Relaxed structures: Ti3NbC2N2

In Ti3NbC2N2, one Nb atom in 4 (next to 4 C and 2 N) was replaced by Sb, Ta or W. All runs used one cell of 32 atoms, in which the atoms and the lattice relaxed.

Ti3NbC2N2 (Pm), relaxed in HSE06:
{"group": "Pm", "cell": {"a": 6.085, "b": 4.299, "c": 6.803, "beta": 116.53}, "sites": [["C", "1a", 0.1232, 0, 0.2462], ["C", "1a", 0.3761, 0, 0.7523], ["C", "1b", 0.5008, 0.5, 0.4997], ["C", "1b", 0.9989, 0.5, 0.4998], ["N", "1a", 0.6229, 0, 0.2462], ["N", "1a", 0.8771, 0, 0.7539], ["N", "1b", 0.2591, 0.5, 0.0002], ["N", "1b", 0.7412, 0.5, 0.0003], ["Nb", "1b", 0.1295, 0.5, 0.2584], ["Nb", "1b", 0.8692, 0.5, 0.7389], ["Ti", "1a", 0.001, 0, 0.5005], ["Ti", "1a", 0.2551, 0, 0.0007], ["Ti", "1a", 0.4993, 0, 0.5003], ["Ti", "1a", 0.7454, 0, 0.0001], ["Ti", "1b", 0.3744, 0.5, 0.7494], ["Ti", "1b", 0.6268, 0.5, 0.2531]]}

Sb substituting for Nb (next to 4 C and 2 N) in Ti3NbC2N2 (Pm), 1 in 4, relaxed in r2SCAN:
32
Lattice="0 3.0677 -6.1505 4.3377 -6.1481 -0.0063 -4.3377 -6.1481 -0.0063" pbc="T T T"
N -2.169 -1.49 -6.152
Ti 0.052 -7.646 -6.136
Ti -0.064 -4.667 -6.132
Ti -0.052 -1.498 -6.129
Ti 0.064 1.481 -6.126
Ti 2.169 -6.157 -4.657
N -0.009 -9.226 -4.64
C 0.005 -6.152 -4.624
Ti -2.169 -6.148 -4.601
Nb -2.169 -3.114 -4.587
N 0.009 -3.078 -4.634
C -0.005 -0.004 -4.617
Nb 2.169 -3.032 -4.546
C -2.169 -7.69 -3.072
Ti -0.044 -7.699 -3.106
Ti -4.306 -4.601 -3.11
C -2.169 -4.605 -3.076
Ti -0.032 -4.601 -3.11
C 2.169 -4.583 -3.09
C -2.169 -1.575 -3.086
Ti 0.044 -1.551 -3.099
Sb 2.169 -6.159 -1.618
Nb -2.169 -6.143 -1.599
Ti -2.169 -3.117 -1.566
N 0.007 -9.225 -1.521
C 0.016 -6.15 -1.517
N -0.007 -3.077 -1.514
Ti 2.169 -3.03 -1.547
C -0.016 -0.002 -1.511
N -2.169 -7.745 -0.014
N 2.169 -7.712 -0.007
N 2.169 -4.592 -0.015

Sb substituting for Nb (next to 4 C and 2 N) in Ti3NbC2N2 (Pm), 1 in 4, relaxed in PBEsol:
32
Lattice="0 3.0485 -6.1078 4.3093 -6.1085 -0.0057 -4.3093 -6.1085 -0.0057" pbc="T T T"
Ti 0.044 -7.597 -6.091
Ti -0.058 -4.635 -6.088
N 2.155 -4.621 -6.107
N -2.155 -1.479 -6.109
Ti -0.044 -1.489 -6.085
Ti 0.058 1.474 -6.082
N -0.008 -9.166 -4.608
Ti -2.155 -6.104 -4.569
C 0.005 -6.113 -4.584
Ti 2.155 -6.122 -4.625
Nb -2.155 -3.09 -4.574
N 0.008 -3.058 -4.602
C -0.005 -0.004 -4.579
Nb 2.155 -3.017 -4.529
Ti -0.042 -7.656 -3.082
C -2.155 -7.637 -3.052
Ti -4.279 -4.563 -3.085
C -2.155 -4.576 -3.055
Ti -0.031 -4.563 -3.085
C 2.155 -4.55 -3.073
C -2.155 -1.57 -3.07
Ti 0.042 -1.548 -3.076
Nb -2.155 -6.104 -1.568
Sb 2.155 -6.12 -1.615
N 0.006 -9.165 -1.513
C 0.008 -6.11 -1.507
Ti -2.155 -3.101 -1.548
N -0.006 -3.056 -1.507
Ti 2.155 -3.008 -1.533
C -0.008 -0.002 -1.501
N -2.155 -7.698 -0.012
N 2.155 -4.55 -0.009

Sb substituting for Nb (next to 4 C and 2 N) in Ti3NbC2N2 (Pm), 1 in 4, relaxed in HSE06:
32
Lattice="0 3.0471 -6.1105 4.3119 -6.1096 -0.0077 -4.3119 -6.1096 -0.0077" pbc="T T T"
Ti 0.058 -7.603 -6.095
Ti -0.071 -4.636 -6.091
N -2.156 -1.476 -6.113
Ti -0.058 -1.494 -6.088
Ti 0.071 1.474 -6.083
N -0.013 -9.168 -4.613
Ti -2.156 -6.114 -4.57
C 0.006 -6.115 -4.596
Ti 2.156 -6.119 -4.626
Nb -2.156 -3.103 -4.565
N 0.013 -3.058 -4.605
C -0.006 -0.005 -4.588
Nb 2.156 -3.007 -4.518
Ti -0.049 -7.651 -3.088
C -2.156 -7.642 -3.05
Ti -4.279 -4.572 -3.094
C -2.156 -4.577 -3.055
Ti -0.033 -4.572 -3.094
C 2.156 -4.556 -3.071
C -2.156 -1.566 -3.066
Ti 0.049 -1.542 -3.08
Nb -2.156 -6.104 -1.588
Sb 2.156 -6.122 -1.609
Ti -2.156 -3.095 -1.565
N 0.011 -9.169 -1.514
C 0.023 -6.111 -1.506
N -0.011 -3.059 -1.507
Ti 2.156 -3.01 -1.541
C -0.023 -0.002 -1.498
N -2.156 -7.704 -0.021
N 2.156 -7.662 -0.01
N 2.156 -4.566 -0.021

Ta substituting for Nb (next to 4 C and 2 N) in Ti3NbC2N2 (Pm), 1 in 4, relaxed in r2SCAN:
32
Lattice="0 3.0592 -6.1224 4.3245 -6.1197 -0.0007 -4.3245 -6.1197 -0.0007" pbc="T T T"
N -0.001 -9.181 -4.613
Ti -2.162 -6.124 -4.593
C 0 -6.12 -4.606
Ti 2.162 -6.115 -4.6
N 0.001 -3.061 -4.612
C 0 0 -4.605
Nb -2.162 -3.062 -4.528
Nb 2.162 -3.059 -4.52
C 2.162 -7.651 -3.054
Ti -0.001 -7.645 -3.066
C -2.162 -4.583 -3.062
Ti -0.001 -4.595 -3.067
C 2.162 -4.589 -3.052
Ti 0.001 -1.526 -3.065
C 2.162 -1.537 -3.059
Ti 0.001 1.525 -3.066
Nb -2.162 -6.119 -1.584
Ta 2.162 -6.122 -1.573
N 0.001 -9.179 -1.508
C 0.009 -6.121 -1.512
Ti -2.162 -3.064 -1.544
N -0.001 -3.059 -1.508
Ti 2.162 -3.056 -1.544
C -0.009 -0.001 -1.511
Ti 0.007 -10.678 -0.002
N -2.162 -7.703 -0.002
Ti -0.014 -7.681 -0.003
N 2.162 -7.685 -0.013
Ti -0.007 -4.558 -0.002
N 2.162 -4.554 -0.014
N -2.162 -4.536 -0.001
Ti 0.014 -1.562 -0.003

Ta substituting for Nb (next to 4 C and 2 N) in Ti3NbC2N2 (Pm), 1 in 4, relaxed in PBEsol:
32
Lattice="0 3.0389 -6.0763 4.2957 -6.0779 -0.0001 -4.2957 -6.0779 -0.0001" pbc="T T T"
N -0.001 -9.117 -4.575
Ti -2.148 -6.082 -4.561
C 0 -6.077 -4.565
Ti 2.148 -6.074 -4.566
N 0.001 -3.039 -4.574
C 0 0.001 -4.565
Nb -2.148 -3.041 -4.514
Nb 2.148 -3.039 -4.505
Ti -0.001 -7.6 -3.041
Ti -4.294 -4.556 -3.042
C -2.148 -4.553 -3.039
Ti -0.002 -4.556 -3.042
C 2.148 -4.556 -3.031
C -2.148 -1.522 -3.033
Ti 0.001 -1.522 -3.04
C 2.148 -1.525 -3.036
Nb -2.148 -6.076 -1.553
N 0.001 -9.116 -1.501
C 0.007 -6.079 -1.503
Ta 2.148 -6.079 -1.547
Ti -2.148 -3.044 -1.527
N -0.001 -3.038 -1.501
Ti 2.148 -3.033 -1.527
C -0.007 -0.001 -1.503
Ti 0.006 -10.607 -0.001
N -2.148 -7.654 -0.001
Ti -0.012 -7.627 -0.002
N 2.148 -7.638 -0.01
N -2.148 -4.503 0
Ti -0.006 -4.529 -0.001
N 2.148 -4.517 -0.011
Ti 0.012 -1.549 -0.002

Ta substituting for Nb (next to 4 C and 2 N) in Ti3NbC2N2 (Pm), 1 in 4, relaxed in HSE06:
32
Lattice="0 3.0405 -6.086 4.2994 -6.0847 -0.0018 -4.2994 -6.0847 -0.0018" pbc="T T T"
Ti 0.007 -7.578 -6.088
Ti -0.007 -1.493 -6.086
N -0.001 -9.129 -4.591
Ti -2.15 -6.089 -4.561
C 0 -6.086 -4.582
Ti 2.15 -6.08 -4.569
N 0.001 -3.044 -4.589
C 0 -0.001 -4.58
Nb -2.15 -3.045 -4.5
Nb 2.15 -3.04 -4.492
Ti -0.002 -4.568 -3.05
Ti -0.002 -7.603 -3.05
C -2.15 -4.559 -3.045
C 2.15 -4.562 -3.037
C -2.15 -1.525 -3.037
Ti 0.002 -1.519 -3.048
C 2.15 -1.527 -3.041
Ti 0.002 1.517 -3.048
Nb -2.15 -6.084 -1.577
Ta 2.15 -6.089 -1.564
N 0.002 -9.127 -1.501
C 0.006 -6.086 -1.499
Ti -2.15 -3.048 -1.545
N -0.002 -3.042 -1.499
Ti 2.15 -3.039 -1.545
C -0.006 -0.001 -1.497
N -2.15 -7.663 -0.005
Ti -0.016 -7.635 -0.003
N 2.15 -7.648 -0.012
N -2.15 -4.507 -0.003
N 2.15 -4.521 -0.014
Ti 0.016 -1.551 -0.001

W substituting for Nb (next to 4 C and 2 N) in Ti3NbC2N2 (Pm), 1 in 4, relaxed in r2SCAN:
32
Lattice="0 3.0546 -6.1151 4.3107 -6.113 -0.0019 -4.3107 -6.113 -0.0019" pbc="T T T"
N -2.155 -4.632 -6.11
N -0.001 -9.171 -4.612
Ti -2.155 -6.104 -4.585
C -0.001 -6.114 -4.603
Ti 2.155 -6.124 -4.581
N 0.001 -3.058 -4.61
C 0.001 -0.001 -4.601
Nb 2.155 -3.08 -4.499
Nb -2.155 -3.035 -4.514
Ti -0.003 -7.635 -3.059
C -2.155 -4.577 -3.058
Ti -0.003 -4.594 -3.06
Ti 0.003 -1.522 -3.057
C 2.155 -1.536 -3.055
Ti 0.003 1.519 -3.058
C 2.155 -7.632 -3.046
C 2.155 -4.596 -3.044
W 2.155 -6.109 -1.664
Nb -2.155 -6.12 -1.577
N -0.003 -9.169 -1.507
C 0.025 -6.114 -1.515
Ti -2.155 -3.064 -1.53
N 0.003 -3.057 -1.505
Ti 2.155 -3.05 -1.533
C -0.025 -0.001 -1.513
Ti -0.019 -10.664 -0.006
Ti 0.025 -7.674 -0.005
N 2.155 -7.669 -0.022
Ti 0.019 -4.551 -0.005
N 2.155 -4.566 -0.012
N -2.155 -4.531 -0.004
Ti -0.025 -1.561 -0.004

W substituting for Nb (next to 4 C and 2 N) in Ti3NbC2N2 (Pm), 1 in 4, relaxed in PBEsol:
32
Lattice="0 3.0327 -6.0692 4.2828 -6.0692 -0.0019 -4.2828 -6.0692 -0.0019" pbc="T T T"
N -2.141 -4.603 -6.065
N -0.001 -9.105 -4.575
Ti -2.141 -6.065 -4.553
C 0 -6.071 -4.562
N 0.001 -3.036 -4.573
C 0 -0.001 -4.56
Ti 2.141 -6.076 -4.549
Nb 2.141 -3.056 -4.488
Nb -2.141 -3.018 -4.502
Ti -0.003 -7.588 -3.036
C 2.141 -7.576 -3.024
Ti -4.28 -4.553 -3.037
Ti -0.002 -4.553 -3.037
C 2.141 -4.564 -3.021
C -2.141 -4.547 -3.037
Ti 0.003 -1.519 -3.034
C 2.141 -1.524 -3.033
Nb -2.141 -6.075 -1.55
W 2.141 -6.065 -1.622
N -0.002 -9.104 -1.501
C 0.023 -6.07 -1.506
Ti -2.141 -3.039 -1.519
N 0.002 -3.034 -1.499
Ti 2.141 -3.031 -1.52
C -0.023 -0.001 -1.504
Ti -0.011 -10.59 -0.005
Ti 0.018 -7.616 -0.005
N 2.141 -7.617 -0.022
N -2.141 -4.494 -0.004
Ti 0.011 -4.521 -0.004
N 2.141 -4.531 -0.011
Ti -0.018 -1.547 -0.003

W substituting for Nb (next to 4 C and 2 N) in Ti3NbC2N2 (Pm), 1 in 4, relaxed in HSE06:
32
Lattice="0 3.0371 -6.0769 4.2866 -6.0777 -0.0017 -4.2866 -6.0777 -0.0017" pbc="T T T"
N -2.143 -4.608 -6.072
N -0.001 -9.117 -4.586
Ti -2.143 -6.067 -4.553
C -0.001 -6.079 -4.575
N 0.001 -3.04 -4.584
C 0.001 -0.002 -4.574
Ti 2.143 -6.088 -4.544
Nb 2.143 -3.064 -4.469
Nb -2.143 -3.015 -4.486
Ti -0.002 -7.592 -3.039
C 2.143 -7.59 -3.028
C -2.143 -4.552 -3.04
Ti -0.003 -4.566 -3.039
C 2.143 -4.567 -3.028
Ti 0.002 -1.514 -3.038
C 2.143 -1.526 -3.037
Ti 0.003 1.512 -3.037
W 2.143 -6.071 -1.651
Nb -2.143 -6.087 -1.568
N -0.004 -9.117 -1.497
C 0.02 -6.079 -1.501
Ti -2.143 -3.047 -1.527
N 0.004 -3.039 -1.495
Ti 2.143 -3.033 -1.531
C -0.02 -0.001 -1.5
Ti -0.016 -10.605 -0.006
Ti 0.029 -7.627 -0.005
N 2.143 -7.628 -0.021
N -2.143 -4.501 -0.005
Ti 0.016 -4.527 -0.004
N 2.143 -4.537 -0.01
Ti -0.029 -1.55 -0.003
